Relaxed structures: CuBr

In CuBr, every Br atom was replaced by Cl or I. Each began in the structure of CuBr, and the atoms and the lattice relaxed within its symmetry.

CuBr (F-43m), relaxed in LDA+U (Quantum ESPRESSO):
{"group": "F-43m", "cell": {"a": 5.57}, "sites": [["Br", "4a", 0, 0, 0], ["Cu", "4c", 0.25, 0.25, 0.25]]}

CuBr (F-43m), relaxed in r2SCAN+rVV10 (VASP):
{"group": "F-43m", "cell": {"a": 5.626}, "sites": [["Br", "4a", 0, 0, 0], ["Cu", "4c", 0.25, 0.25, 0.25]]}

CuCl (F-43m), relaxed in r2SCAN+rVV10 (VASP):
{"group": "F-43m", "cell": {"a": 5.331}, "sites": [["Cl", "4a", 0, 0, 0], ["Cu", "4c", 0.25, 0.25, 0.25]]}

CuI (F-43m), relaxed in LDA+U (Quantum ESPRESSO):
{"group": "F-43m", "cell": {"a": 5.915}, "sites": [["Cu", "4d", 0.25, 0.25, 0.75], ["I", "4a", 0, 0, 0]]}

CuI (F-43m), relaxed in r2SCAN+rVV10 (VASP):
{"group": "F-43m", "cell": {"a": 5.987}, "sites": [["Cu", "4c", 0.25, 0.25, 0.25], ["I", "4a", 0, 0, 0]]}

CuCl (F-43m), held on the lattice of CuBr, relaxed in PBEsol (GPAW):
{"group": "F-43m", "cell": {"a": 5.611}, "sites": [["Cl", "4a", 0, 0, 0], ["Cu", "4c", 0.25, 0.25, 0.25]]}

CuCl (F-43m), held on the lattice of CuBr, relaxed in r2SCAN+rVV10 (VASP):
{"group": "F-43m", "cell": {"a": 5.625}, "sites": [["Cl", "4a", 0, 0, 0], ["Cu", "4d", 0.25, 0.25, 0.75]]}
